Relaxed structures from a DFT study of Nb on Y's site in Y2O3 (Ia-3)

They can include metastable forms and reference structures, such as a clean host or a free molecule. Learned potentials proposed many of the starting structures, and made any amorphous part.

A periodic cell (NbO96Y63, charge +1, atomic moments summing to 0.8 μB), relaxed in r2SCAN:
160
Lattice="-10.6087 -10.6087 0 -10.6087 0 -10.6087 0 -10.6087 -10.6087" pbc="T T T"
O -11.989 -11.905 -20.284
O -14.86 -14.407 -19.847
O -17.302 -16.964 -19.728
Y -13.601 -15.907 -18.569
Y -12.9 -10.624 -18.574
Y -15.919 -13.263 -18.222
Y -10.586 -7.967 -18.232
O -17.297 -14.871 -17.404
O -14.528 -11.651 -17.42
O -9.233 -9.576 -17.403
O -16.964 -19.728 -17.302
O -14.872 -17.404 -17.297
O -11.655 -12.104 -17.32
O -19.728 -17.302 -16.964
O -14.424 -14.536 -16.963
O -12.107 -9.234 -17.004
Y -13.263 -18.222 -15.919
Y -15.912 -15.912 -15.912
Y -18.569 -13.601 -15.907
Y -13.266 -12.922 -15.918
Y -10.612 -10.609 -15.912
Y -7.957 -8.305 -15.907
O -14.407 -19.847 -14.859
O -17.404 -17.297 -14.871
O -12.106 -14.54 -14.873
O -9.124 -11.988 -14.873
O -14.416 -9.234 -14.873
O -11.651 -17.421 -14.528
O -16.963 -14.424 -14.535
O -14.874 -12.106 -14.54
O -9.572 -9.118 -14.537
O -11.651 -6.798 -14.538
O -14.536 -16.963 -14.424
O -19.847 -14.86 -14.407
O -9.234 -14.874 -14.416
O -11.991 -11.654 -14.434
O -6.679 -9.567 -14.42
Y -15.907 -18.569 -13.601
Y -10.613 -13.263 -13.605
Y -18.222 -15.919 -13.263
Y -12.922 -15.918 -13.266
Y -13.605 -10.613 -13.263
Y -8.304 -10.609 -13.261
Y -2.986 -10.633 -13.25
Y -12.913 -5.31 -13.261
Y -10.624 -18.575 -12.899
Y -15.918 -13.266 -12.922
Y -5.311 -13.261 -12.912
Y -10.608 -7.956 -12.914
O -9.234 -17.005 -12.107
O -14.54 -14.874 -12.106
O -17.32 -11.655 -12.104
O -6.681 -11.645 -12.1
O -11.989 -9.566 -12.104
O -9.23 -6.344 -12.093
O -11.904 -20.286 -11.986
O -11.654 -14.434 -11.99
O -9.567 -12.104 -11.988
O -14.874 -9.124 -11.988
O -4.213 -9.11 -11.984
O -6.344 -6.802 -11.984
O -11.642 -3.814 -11.985
O -20.284 -11.988 -11.906
O -12.104 -17.321 -11.655
O -17.42 -14.528 -11.651
O -6.798 -14.538 -11.65
O -14.434 -11.991 -11.654
O -9.114 -9.229 -11.651
O -3.815 -11.985 -11.642
O -12.1 -6.68 -11.646
Y -7.967 -18.232 -10.586
Y -10.61 -15.912 -10.611
Y -13.263 -13.605 -10.613
Y -18.575 -12.9 -10.625
Y -7.957 -12.914 -10.608
Y -15.912 -10.611 -10.609
Y -10.609 -10.609 -10.609
Y -5.306 -10.606 -10.608
Y -13.261 -8.304 -10.61
Y -2.643 -8.318 -10.593
Y -7.955 -7.613 -10.605
Y -10.609 -5.306 -10.606
Y -5.305 -5.304 -10.609
Y -13.25 -2.985 -10.632
O -9.118 -14.537 -9.572
O -12.104 -11.989 -9.566
O -17.403 -9.232 -9.576
O -6.784 -9.227 -9.563
O -14.42 -6.679 -9.567
O -3.798 -6.69 -9.567
O -9.114 -3.896 -9.563
O -0.934 -9.23 -9.311
O -9.576 -17.403 -9.232
O -14.874 -14.416 -9.234
O -17.006 -12.107 -9.234
O -6.344 -12.093 -9.23
O -11.651 -9.114 -9.229
O -9.564 -6.783 -9.227
O -9.314 -0.931 -9.232
O -11.988 -14.873 -9.124
O -9.229 -11.651 -9.114
O -14.537 -9.572 -9.118
O -3.898 -9.563 -9.113
O -6.678 -6.344 -9.111
O -11.984 -4.213 -9.11
Y -10.61 -13.261 -8.304
Y -15.907 -7.957 -8.305
Y -5.3 -7.952 -8.296
Y -10.595 -2.643 -8.318
Y -8.305 -15.907 -7.957
Y -18.232 -10.585 -7.967
Y -12.914 -10.608 -7.957
Y -7.613 -10.604 -7.955
Y -8.296 -5.299 -7.952
Y -2.995 -5.299 -7.955
Y -10.605 -7.955 -7.613
Y -5.311 -2.648 -7.617
O -14.539 -11.651 -6.798
O -9.227 -9.563 -6.784
O -1.371 -6.358 -6.811
O -11.984 -6.344 -6.802
O -6.682 -4.254 -6.794
O -9.567 -14.42 -6.679
O -11.646 -12.1 -6.681
O -6.345 -9.111 -6.678
O -4.255 -6.794 -6.682
O -9.567 -3.797 -6.69
O -6.811 -1.371 -6.358
O -6.802 -11.984 -6.344
O -12.094 -9.23 -6.344
O -9.112 -6.678 -6.344
O -3.814 -3.921 -6.346
Y -13.261 -12.912 -5.311
Y -10.607 -10.608 -5.306
Y -5.305 -10.609 -5.305
Y -7.952 -8.296 -5.3
Y -2.649 -7.616 -5.311
Y -10.609 -5.304 -5.304
Y -5.306 -5.306 -5.306
Y 0 -5.304 -5.304
Y -7.955 -2.995 -5.299
Y -5.305 0 -5.304
O -6.794 -6.682 -4.255
O -1.49 -3.916 -4.254
O -9.111 -11.984 -4.214
O -9.563 -9.114 -3.897
O -6.347 -3.814 -3.921
O -4.254 -1.49 -3.916
O -11.985 -11.641 -3.814
O -6.69 -9.567 -3.798
O -3.921 -6.346 -3.814
Y -10.632 -13.25 -2.986
Y -5.299 -7.955 -2.995
Y -8.318 -10.594 -2.643
Y -7.617 -5.311 -2.648
O -3.916 -4.254 -1.49
O -6.358 -6.81 -1.371
O -9.23 -9.313 -0.933
Y -5.305 -5.304 0
Nb 0.001 0 0

A periodic cell (NbO48Y31, charge +2), relaxed in HSE06:
80
Lattice="0 0 -10.6087 0 10.6087 0 10.6087 0 0" pbc="T T T"
Nb 10.606 0.006 -10.607
Y 7.951 2.283 -10.598
Y 2.662 3.008 -10.56
O 9.276 9.338 -9.789
O 3.844 1.389 -9.572
O 6.819 3.912 -9.575
O 1.482 6.743 -9.57
O 9.786 1.333 -9.343
O 1.266 9.785 -9.281
O 1.039 3.846 -9.221
O 6.354 6.812 -9.247
O 4.189 9.124 -9.236
O 6.742 1.042 -9.126
O 3.919 4.259 -9.118
O 9.232 6.419 -9.127
Y 5.322 2.665 -8.3
Y 0.013 7.953 -8.326
Y 7.614 5.322 -7.956
Y 8.324 10.592 -7.956
Y 3.007 0.051 -7.948
Y 2.311 5.326 -7.945
Y 0.052 2.663 -7.601
Y 5.285 7.954 -7.618
O 1.388 1.038 -6.765
O 9.244 4.253 -6.815
O 3.915 6.361 -6.787
O 6.695 9.572 -6.824
O 4.259 1.493 -6.69
O 6.359 3.823 -6.696
O 1.035 6.82 -6.698
O 9.565 9.123 -6.744
O 9.122 1.376 -6.422
O 1.492 3.922 -6.352
O 6.783 6.692 -6.364
O 3.795 9.245 -6.358
Y 5.303 -0.001 -5.307
Y 10.607 0 -5.308
Y 2.664 2.311 -5.287
Y 7.953 2.994 -5.324
Y 5.303 5.304 -5.306
Y 10.607 5.305 -5.307
Y 2.653 7.615 -5.29
Y 7.941 8.296 -5.327
O 6.811 1.363 -4.257
O 3.823 3.915 -4.251
O 9.114 6.686 -4.262
O 1.484 9.233 -4.191
O 1.04 1.484 -3.867
O 9.572 3.788 -3.915
O 4.246 6.785 -3.919
O 6.347 9.114 -3.925
O 3.913 1.037 -3.793
O 6.691 4.247 -3.827
O 1.363 6.355 -3.798
O 9.219 9.569 -3.847
Y 5.321 2.654 -2.996
Y 10.557 7.945 -3.01
Y 2.285 0.015 -2.659
Y 2.993 5.286 -2.658
Y 8.294 5.284 -2.669
Y 7.598 10.557 -2.666
Y 10.592 2.656 -2.287
Y 5.284 7.942 -2.314
O 1.374 4.189 -1.488
O 6.685 6.347 -1.496
O 3.865 9.566 -1.487
O 6.418 1.486 -1.379
O 4.252 3.796 -1.366
O 9.568 6.763 -1.391
O 9.339 0.819 -1.335
O 0.824 9.279 -1.27
O 9.122 3.865 -1.045
O 3.786 6.695 -1.04
O 6.762 9.219 -1.042
O 1.329 1.266 -0.823
Y 7.943 7.599 -0.054
Y 5.303 0 -0.003
Y 5.303 5.304 -0.003
Y 10.607 5.303 -0.003
Y 2.656 8.323 -0.017

A periodic cell (NbO48Y31, charge +1, net moment 1 μB), relaxed in HSE06:
80
Lattice="0 0 -10.6087 0 10.6087 0 10.6087 0 0" pbc="T T T"
Y 7.961 2.284 -10.597
Y 2.644 2.998 -10.584
O 9.228 9.312 -9.685
O 3.825 1.387 -9.573
O 6.808 3.922 -9.57
O 1.484 6.719 -9.572
O 9.678 1.379 -9.312
O 1.034 3.834 -9.227
O 6.35 6.815 -9.242
O 4.206 9.127 -9.235
O 1.29 9.692 -9.24
O 6.711 1.042 -9.122
O 3.914 4.259 -9.12
O 9.229 6.4 -9.125
Y 5.314 2.662 -8.307
Y 0.01 7.969 -8.331
Y 2.991 0.032 -7.963
Y 2.303 5.322 -7.953
Y 7.609 5.321 -7.961
Y 8.324 10.596 -7.969
Y 0.022 2.65 -7.618
Y 5.285 7.961 -7.617
O 1.379 1.042 -6.782
O 9.235 4.258 -6.815
O 3.915 6.358 -6.79
O 6.686 9.569 -6.815
O 4.251 1.495 -6.693
O 6.35 3.823 -6.693
O 1.036 6.815 -6.693
O 9.564 9.122 -6.718
O 9.117 1.38 -6.4
O 1.487 3.922 -6.357
O 6.785 6.693 -6.358
O 3.793 9.242 -6.357
Y 5.301 0.003 -5.308
Y 10.604 0.004 -5.308
Y 2.654 2.31 -5.294
Y 7.955 2.999 -5.321
Y 5.301 5.307 -5.307
Y 10.604 5.308 -5.307
Y 2.645 7.617 -5.294
Y 7.947 8.305 -5.32
O 6.807 1.374 -4.258
O 3.816 3.923 -4.257
O 9.113 6.693 -4.257
O 1.482 9.236 -4.215
O 1.036 1.493 -3.897
O 9.563 3.8 -3.922
O 4.249 6.792 -3.922
O 6.35 9.121 -3.921
O 3.915 1.045 -3.8
O 6.685 4.257 -3.823
O 1.366 6.357 -3.8
O 9.221 9.574 -3.832
Y 5.314 2.654 -2.998
Y 10.576 7.964 -2.998
Y 2.992 5.293 -2.654
Y 8.298 5.294 -2.661
Y 7.609 10.584 -2.651
Y 2.277 0.018 -2.646
Y 10.591 2.647 -2.284
Y 5.287 7.953 -2.309
O 1.372 4.215 -1.489
O 6.685 6.356 -1.494
O 3.89 9.572 -1.492
O 9.307 0.927 -1.376
O 6.394 1.489 -1.38
O 4.251 3.801 -1.373
O 9.567 6.782 -1.386
O 0.922 9.236 -1.302
O 9.115 3.895 -1.043
O 3.792 6.694 -1.044
O 6.775 9.228 -1.041
O 1.37 1.302 -0.927
Y 5.3 0.004 -0.004
Nb 10.606 0.004 -0.003
Y 5.3 5.308 -0.003
Y 10.604 5.307 -0.003
Y 7.957 7.617 -0.031
Y 2.638 8.332 -0.018

A periodic cell (NbO48Y31, net moment 2 μB), relaxed in HSE06:
80
Lattice="0 0 -10.6087 0 10.6087 0 10.6087 0 0" pbc="T T T"
Y 7.968 2.291 -10.594
Y 2.635 2.98 -10.589
O 3.825 1.382 -9.571
O 6.799 3.926 -9.562
O 1.489 6.697 -9.569
O 9.172 9.288 -9.634
O 9.568 1.469 -9.247
O 1.039 3.831 -9.23
O 6.355 6.808 -9.239
O 4.233 9.125 -9.231
O 1.346 9.622 -9.202
O 6.685 1.044 -9.117
O 3.919 4.258 -9.12
O 9.23 6.382 -9.127
Y 5.305 2.655 -8.303
Y 0.01 7.979 -8.336
Y 2.983 0.023 -7.975
Y 8.325 0.001 -7.981
Y 2.302 5.308 -7.956
Y 7.614 5.315 -7.961
Y 0.011 2.637 -7.632
Y 5.3 7.965 -7.619
O 1.379 1.039 -6.783
O 9.232 4.254 -6.806
O 3.922 6.354 -6.797
O 6.686 9.568 -6.804
O 4.254 1.492 -6.687
O 6.352 3.817 -6.687
O 1.042 6.809 -6.695
O 9.571 9.123 -6.709
O 9.123 1.38 -6.365
O 1.49 3.924 -6.351
O 6.79 6.687 -6.354
O 3.8 9.236 -6.361
Y 5.302 -0.001 -5.306
Y 10.607 0.001 -5.305
Y 2.649 2.303 -5.298
Y 7.96 2.993 -5.311
Y 5.302 5.303 -5.308
Y 10.607 5.305 -5.308
Y 2.648 7.614 -5.301
Y 7.958 8.306 -5.319
O 6.804 1.372 -4.254
O 3.816 3.921 -4.258
O 9.115 6.685 -4.262
O 1.482 9.228 -4.252
O 1.038 1.487 -3.905
O 9.565 3.802 -3.92
O 4.255 6.789 -3.926
O 6.355 9.116 -3.926
O 3.919 1.043 -3.807
O 6.684 4.256 -3.819
O 1.373 6.352 -3.809
O 9.227 9.568 -3.83
Y 5.31 2.644 -2.995
Y 10.597 7.971 -2.982
Y 2.991 5.295 -2.653
Y 8.304 5.297 -2.656
Y 2.279 10.603 -2.635
Y 7.625 10.588 -2.639
Y 10.593 2.628 -2.28
Y 5.299 7.954 -2.311
O 1.376 4.224 -1.488
O 6.687 6.351 -1.494
O 3.922 9.567 -1.494
O 9.262 0.984 -1.41
O 6.37 1.481 -1.382
O 4.249 3.8 -1.375
O 9.566 6.778 -1.385
O 1.038 9.139 -1.366
O 3.81 6.68 -1.051
O 1.435 1.321 -0.982
O 9.12 3.911 -1.043
O 6.782 9.226 -1.045
Nb -0.001 0 -0.002
Y 0 5.306 -0.003
Y 5.305 5.303 -0.002
Y 7.971 7.628 -0.022
Y 2.637 8.316 -0.023
Y 5.304 10.607 0

A periodic cell (NbO48Y31, charge -1, net moment 3 μB), relaxed in HSE06:
80
Lattice="0 0 -10.6087 0 10.6087 0 10.6087 0 0" pbc="T T T"
O 3.821 1.382 -9.563
O 6.795 3.923 -9.568
O 1.491 6.68 -9.567
O 9.084 9.209 -9.511
O 9.548 1.49 -9.23
O 1.047 3.822 -9.229
O 6.352 6.799 -9.234
O 4.261 9.128 -9.225
O 6.679 1.043 -9.119
O 3.924 4.258 -9.117
O 9.229 6.346 -9.129
O 1.378 9.549 -9.122
Y 5.307 2.649 -8.308
Y 0 7.988 -8.327
Y 2.972 0.001 -7.978
Y 8.323 0.002 -7.983
Y 2.302 5.308 -7.96
Y 7.615 5.306 -7.97
Y 0.003 2.633 -7.637
Y 5.305 7.966 -7.616
O 1.381 1.048 -6.789
O 9.23 4.256 -6.804
O 3.927 6.35 -6.796
O 6.684 9.566 -6.795
O 4.256 1.494 -6.686
O 6.349 3.816 -6.685
O 1.041 6.795 -6.688
O 9.571 9.122 -6.678
O 1.493 3.925 -6.352
O 6.794 6.684 -6.355
O 3.807 9.231 -6.353
O 9.128 1.385 -6.349
Y 0.001 -0.001 -5.306
Y 5.304 0.001 -5.305
Y 2.648 2.302 -5.301
Y 7.963 2.995 -5.307
Y 5.305 5.306 -5.305
Y 10.608 5.305 -5.306
Y 2.638 7.615 -5.308
Y 7.959 8.309 -5.309
O 6.8 1.376 -4.258
O 3.815 3.927 -4.26
O 9.112 6.684 -4.264
O 1.482 9.229 -4.265
O 1.042 1.492 -3.93
O 9.563 3.815 -3.925
O 4.254 6.795 -3.928
O 6.346 9.113 -3.927
O 3.921 1.041 -3.815
O 6.683 4.254 -3.814
O 1.375 6.353 -3.812
O 9.223 9.569 -3.837
Y 5.303 2.638 -2.997
Y 10.595 7.985 -2.973
Y 8.309 5.303 -2.651
Y 2.282 0 -2.623
Y 2.992 5.305 -2.648
Y 7.637 10.596 -2.625
Y 0.002 2.63 -2.286
Y 5.302 7.96 -2.302
O 9.208 1.102 -1.528
O 1.385 4.263 -1.482
O 6.683 6.347 -1.498
O 3.932 9.572 -1.49
O 6.344 1.483 -1.38
O 4.256 3.808 -1.381
O 9.568 6.775 -1.386
O 1.1 9.083 -1.402
O 1.49 1.38 -1.063
O 9.119 3.933 -1.038
O 3.815 6.685 -1.047
O 6.773 9.224 -1.042
Y 5.304 0.001 -0.001
Y 7.988 2.282 -0.001
Y 2.631 2.974 0
Y 0 5.305 -0.002
Y 5.305 5.305 -0.001
Y 7.984 7.638 -0.014
Y 2.628 8.324 0
Nb 10.567 10.567 -0.044

A periodic cell (NbO48Y31, charge -2, net moment 2 μB), relaxed in HSE06:
80
Lattice="0 0 -10.6087 0 10.6087 0 10.6087 0 0" pbc="T T T"
Y 7.972 2.275 -10.606
Nb 0.074 0.059 -10.511
O 3.837 1.386 -9.59
O 6.786 3.923 -9.562
O 1.484 6.665 -9.586
O 9.134 9.228 -9.548
O 9.501 1.526 -9.209
O 1.037 3.837 -9.233
O 6.35 6.797 -9.234
O 4.27 9.13 -9.243
O 6.668 1.032 -9.128
O 3.92 4.259 -9.12
O 9.219 6.337 -9.125
O 1.411 9.468 -9.066
Y 5.306 2.647 -8.309
Y 10.6 7.976 -8.314
Y 2.948 0.023 -7.998
Y 2.301 5.309 -7.971
Y 8.323 10.605 -7.991
Y 7.614 5.28 -7.947
Y 0.013 2.614 -7.65
Y 5.296 7.965 -7.623
O 1.369 1.046 -6.758
O 9.242 4.252 -6.791
O 3.928 6.348 -6.798
O 6.672 9.556 -6.812
O 4.24 1.491 -6.706
O 6.348 3.803 -6.679
O 1.057 6.805 -6.696
O 9.549 9.125 -6.67
O 9.111 1.383 -6.416
O 1.507 3.931 -6.364
O 6.794 6.677 -6.356
O 3.789 9.226 -6.376
Y 2.647 2.299 -5.308
Y 0.004 5.317 -5.316
Y 5.319 5.291 -5.309
Y 2.642 7.626 -5.308
Y 7.956 8.303 -5.309
Y 5.28 10.602 -5.319
Y 10.531 0.075 -5.229
Y 8.037 2.937 -5.222
O 6.686 1.387 -4.321
O 3.818 3.931 -4.263
O 9.117 6.691 -4.271
O 1.47 9.234 -4.249
O 1.105 1.503 -3.927
O 9.621 3.918 -3.917
O 4.268 6.802 -3.931
O 6.35 9.131 -3.939
O 3.913 1.033 -3.82
O 6.696 4.256 -3.804
O 1.39 6.366 -3.817
O 9.216 9.49 -3.802
Y 5.294 2.641 -3.015
Y 0.004 7.974 -2.975
Y 7.692 0.087 -2.703
Y 8.319 5.307 -2.658
Y 2.285 0 -2.632
Y 2.989 5.299 -2.644
Y 10.517 2.546 -2.337
Y 5.322 7.976 -2.309
O 1.368 4.267 -1.495
O 6.685 6.356 -1.492
O 3.932 9.562 -1.499
O 6.355 1.496 -1.407
O 4.248 3.809 -1.381
O 9.562 6.784 -1.381
O 1.056 9.122 -1.36
O 9.251 0.977 -1.35
O 1.497 1.392 -1.112
O 9.098 3.909 -1.053
O 6.803 9.234 -1.052
O 3.816 6.686 -1.048
Y 2.596 2.961 -0.011
Y 5.3 5.3 -0.006
Y 10.605 5.285 -0.017
Y 7.977 7.639 -0.006
Y 2.624 8.321 -0.001
Y 5.317 10.607 -0.022

A periodic cell (NbO48Y31, charge -2, net moment 2 μB), relaxed in HSE06:
80
Lattice="0 0 -10.6087 0 10.6087 0 10.6087 0 0" pbc="T T T"
Y 7.98 7.637 -10.605
Nb 0.142 0.13 -10.476
Y 2.536 2.892 -10.485
O 3.96 1.398 -9.642
O 6.798 3.926 -9.57
O 1.496 6.691 -9.58
O 9.147 9.245 -9.55
O 9.473 1.528 -9.215
O 0.977 3.946 -9.208
O 6.347 6.809 -9.234
O 4.264 9.142 -9.241
O 6.703 1.025 -9.123
O 3.913 4.255 -9.102
O 9.217 6.362 -9.134
O 1.403 9.46 -9.078
Y 5.322 2.644 -8.326
Y -0.001 7.973 -8.319
Y 2.905 0.121 -8.083
Y 2.292 5.309 -7.961
Y 7.623 5.302 -7.962
Y 8.339 10.606 -7.986
Y 0.134 2.522 -7.713
Y 5.284 7.986 -7.615
O 9.235 4.273 -6.8
O 3.928 6.352 -6.793
O 6.692 9.562 -6.803
O 1.411 0.964 -6.658
O 4.268 1.503 -6.706
O 6.365 3.812 -6.69
O 1.048 6.785 -6.679
O 9.566 9.101 -6.668
O 9.155 1.364 -6.354
O 1.516 3.9 -6.35
O 6.792 6.683 -6.349
O 3.818 9.222 -6.333
Y 2.657 2.279 -5.297
Y 7.998 2.99 -5.335
Y 0.007 5.275 -5.322
Y 5.306 5.293 -5.313
Y 2.656 7.61 -5.304
Y 7.96 8.297 -5.309
Y 0 10.598 -5.281
Y 5.296 10.603 -5.331
O 6.822 1.372 -4.272
O 3.825 3.915 -4.254
O 9.125 6.675 -4.264
O 1.484 9.204 -4.244
O 1.039 1.482 -3.915
O 9.574 3.803 -3.927
O 4.269 6.779 -3.923
O 6.355 9.112 -3.931
O 3.939 1.035 -3.82
O 6.696 4.257 -3.827
O 1.384 6.334 -3.797
O 9.228 9.538 -3.802
Y 5.315 2.643 -2.996
Y 0.013 7.967 -2.968
Y 8.309 5.297 -2.658
Y 7.65 0 -2.639
Y 3.003 5.271 -2.621
Y 2.299 10.595 -2.631
Y 0.01 2.62 -2.28
Y 5.31 7.947 -2.309
O 9.257 1.056 -1.473
O 1.377 4.252 -1.463
O 6.688 6.342 -1.493
O 3.951 9.553 -1.505
O 6.375 1.471 -1.402
O 4.286 3.806 -1.384
O 9.551 6.804 -1.39
O 1.068 9.133 -1.361
O 1.54 1.39 -1.146
O 9.114 3.937 -1.053
O 6.817 9.215 -1.068
O 3.816 6.679 -1.044
Y 7.987 2.286 -0.011
Y 0.002 5.324 -0.009
Y 5.288 5.284 -0.003
Y 2.633 8.327 0
Y 5.338 10.596 -0.007

A periodic cell (NbO48Y31, charge +2), relaxed in DD-RSH-CAM:
80
Lattice="0 0 -10.6087 0 10.6087 0 10.6087 0 0" pbc="T T T"
Y 7.952 2.273 -10.599
Y 2.664 3.016 -10.557
O 9.286 9.338 -9.795
O 3.856 1.397 -9.566
O 6.813 3.906 -9.575
O 1.479 6.749 -9.568
O 9.795 1.318 -9.342
O 1.269 9.794 -9.289
O 1.044 3.856 -9.215
O 6.356 6.803 -9.245
O 4.183 9.131 -9.233
O 6.749 1.042 -9.133
O 3.919 4.256 -9.12
O 9.228 6.422 -9.134
Y 5.33 2.666 -8.301
Y 0.011 7.954 -8.341
Y 7.611 5.32 -7.959
Y 8.333 10.595 -7.957
Y 3.014 0.054 -7.947
Y 2.308 5.33 -7.945
Y 0.052 2.666 -7.596
Y 5.287 7.956 -7.616
O 1.396 1.046 -6.754
O 9.24 4.252 -6.805
O 3.912 6.365 -6.78
O 9.566 9.13 -6.753
O 6.7 9.571 -6.818
O 4.256 1.491 -6.691
O 6.364 3.832 -6.697
O 1.036 6.815 -6.705
O 9.132 1.378 -6.427
O 1.489 3.919 -6.354
O 6.776 6.694 -6.368
O 3.804 9.241 -6.36
Y 5.303 0 -5.307
Y 10.607 0 -5.306
Y 2.666 2.31 -5.28
Y 7.955 2.994 -5.324
Y 5.303 5.304 -5.308
Y 10.608 5.305 -5.307
Y 2.651 7.612 -5.29
Y 7.942 8.299 -5.334
O 6.803 1.366 -4.253
O 9.116 6.688 -4.259
O 3.831 3.914 -4.245
O 1.475 9.229 -4.189
O 1.042 1.479 -3.861
O 9.57 3.793 -3.909
O 4.243 6.776 -3.916
O 6.351 9.117 -3.923
O 9.21 9.562 -3.859
O 3.905 1.036 -3.796
O 6.694 4.243 -3.835
O 1.365 6.357 -3.808
Y 5.32 2.651 -2.999
Y 10.553 7.945 -3.016
Y 2.27 0.01 -2.656
Y 2.994 5.289 -2.654
Y 8.298 5.278 -2.668
Y 7.594 10.553 -2.667
Y 10.595 2.654 -2.277
Y 5.276 7.943 -2.312
O 1.377 4.184 -1.479
O 6.687 6.352 -1.494
O 3.858 9.567 -1.482
O 6.422 1.476 -1.381
O 4.25 3.805 -1.37
O 9.561 6.751 -1.4
O 9.337 0.814 -1.321
O 0.815 9.287 -1.274
O 9.129 3.858 -1.045
O 3.792 6.702 -1.039
O 6.75 9.211 -1.049
O 1.318 1.271 -0.815
Y 7.945 7.595 -0.056
Nb 0 0.001 -0.002
Y -0.001 5.305 -0.002
Y 5.303 5.304 -0.003
Y 2.651 8.336 -0.017
Y 5.303 10.607 -0.002

A periodic cell (NbO48Y31, charge +1, net moment 1 μB), relaxed in DD-RSH-CAM:
80
Lattice="0 0 -10.6087 0 10.6087 0 10.6087 0 0" pbc="T T T"
Y 7.96 2.28 -10.599
Y 2.647 3.004 -10.583
O 9.239 9.312 -9.687
O 3.832 1.391 -9.57
O 6.801 3.918 -9.568
O 1.476 6.725 -9.569
O 9.681 1.368 -9.313
O 1.29 9.695 -9.251
O 1.038 3.841 -9.223
O 6.352 6.806 -9.238
O 4.203 9.136 -9.231
O 6.717 1.046 -9.13
O 3.911 4.257 -9.126
O 9.225 6.404 -9.133
Y 5.314 2.662 -8.309
Y 0.008 7.968 -8.335
Y 2.996 0.034 -7.961
Y 2.3 5.323 -7.952
Y 7.606 5.321 -7.961
Y 8.328 10.599 -7.968
Y 0.024 2.652 -7.612
Y 5.285 7.96 -7.613
O 1.383 1.046 -6.775
O 9.231 4.256 -6.806
O 3.912 6.361 -6.783
O 6.69 9.567 -6.808
O 4.249 1.488 -6.696
O 6.353 3.83 -6.696
O 1.039 6.808 -6.697
O 9.561 9.13 -6.723
O 9.126 1.384 -6.404
O 1.481 3.919 -6.359
O 6.777 6.696 -6.361
O 3.802 9.238 -6.359
Y 5.301 0.003 -5.308
Y 10.604 0.004 -5.308
Y 2.655 2.308 -5.293
Y 7.955 3.003 -5.32
Y 5.301 5.307 -5.307
Y 10.604 5.308 -5.307
Y 2.645 7.614 -5.294
Y 7.946 8.307 -5.321
O 6.798 1.378 -4.256
O 3.824 3.919 -4.254
O 9.119 6.695 -4.255
O 1.473 9.232 -4.211
O 1.039 1.485 -3.891
O 9.561 3.807 -3.917
O 4.246 6.785 -3.919
O 6.351 9.127 -3.919
O 3.91 1.047 -3.807
O 6.689 4.254 -3.83
O 1.37 6.359 -3.809
O 9.217 9.57 -3.84
Y 5.314 2.654 -3.001
Y 10.575 7.962 -3.003
Y 2.995 5.294 -2.654
Y 8.3 5.293 -2.662
Y 7.604 10.582 -2.653
Y 2.272 0.017 -2.646
Y 10.593 2.647 -2.28
Y 5.287 7.952 -2.307
O 1.376 4.211 -1.48
O 6.688 6.358 -1.488
O 3.884 9.568 -1.484
O 9.307 0.924 -1.364
O 6.397 1.481 -1.384
O 4.249 3.81 -1.377
O 9.563 6.774 -1.39
O 0.919 9.248 -1.302
O 9.123 3.89 -1.046
O 3.799 6.699 -1.047
O 6.767 9.224 -1.045
O 1.359 1.302 -0.925
Y 5.3 0.005 -0.004
Nb 10.606 0.004 -0.003
Y 5.3 5.308 -0.003
Y 10.604 5.307 -0.003
Y 7.955 7.612 -0.033
Y 2.639 8.336 -0.015

A periodic cell (NbO48Y31, net moment 2 μB), relaxed in DD-RSH-CAM:
80
Lattice="0 0 -10.6087 0 10.6087 0 10.6087 0 0" pbc="T T T"
Y 7.97 2.286 -10.594
Y 2.637 2.984 -10.589
O 3.832 1.386 -9.567
O 6.792 3.922 -9.559
O 1.48 6.702 -9.565
O 9.18 9.284 -9.631
O 9.567 1.464 -9.241
O 1.042 3.837 -9.226
O 6.357 6.798 -9.235
O 4.23 9.132 -9.227
O 1.348 9.619 -9.207
O 6.689 1.047 -9.126
O 3.916 4.256 -9.128
O 9.225 6.384 -9.135
Y 5.305 2.655 -8.306
Y 0.007 7.978 -8.338
Y 2.987 0.022 -7.974
Y 8.328 0.002 -7.982
Y 2.3 5.309 -7.957
Y 7.61 5.315 -7.961
Y 0.01 2.64 -7.626
Y 5.299 7.965 -7.616
O 1.382 1.042 -6.777
O 9.227 4.253 -6.797
O 3.919 6.357 -6.789
O 6.689 9.564 -6.796
O 4.251 1.484 -6.69
O 6.355 3.825 -6.691
O 1.046 6.8 -6.698
O 9.567 9.132 -6.712
O 9.131 1.383 -6.368
O 1.483 3.921 -6.353
O 6.781 6.69 -6.358
O 3.809 9.231 -6.364
Y 5.302 -0.001 -5.306
Y 10.607 0.001 -5.305
Y 2.65 2.301 -5.298
Y 7.959 2.995 -5.311
Y 5.302 5.303 -5.308
Y 10.607 5.305 -5.308
Y 2.648 7.611 -5.301
Y 7.958 8.308 -5.318
O 6.795 1.376 -4.252
O 3.824 3.917 -4.254
O 9.122 6.687 -4.259
O 1.474 9.224 -4.249
O 1.042 1.478 -3.902
O 9.561 3.81 -3.917
O 4.252 6.781 -3.922
O 6.357 9.123 -3.923
O 3.916 1.046 -3.816
O 6.688 4.253 -3.827
O 1.378 6.354 -3.818
O 9.224 9.563 -3.836
Y 5.31 2.645 -2.998
Y 10.599 7.968 -2.988
Y 2.994 5.295 -2.652
Y 8.306 5.297 -2.656
Y 2.277 10.602 -2.634
Y 7.621 10.589 -2.641
Y 10.596 2.628 -2.278
Y 5.299 7.955 -2.308
O 1.38 4.222 -1.479
O 6.69 6.354 -1.487
O 3.918 9.564 -1.486
O 9.26 0.986 -1.405
O 6.373 1.474 -1.386
O 4.247 3.809 -1.379
O 9.562 6.772 -1.388
O 1.039 9.145 -1.372
O 3.817 6.684 -1.053
O 1.428 1.326 -0.985
O 9.129 3.906 -1.046
O 6.776 9.222 -1.049
Nb 0 0.001 -0.001
Y 0 5.306 -0.003
Y 5.305 5.303 -0.002
Y 7.968 7.625 -0.021
Y 2.634 8.321 -0.023
Y 5.304 10.607 0
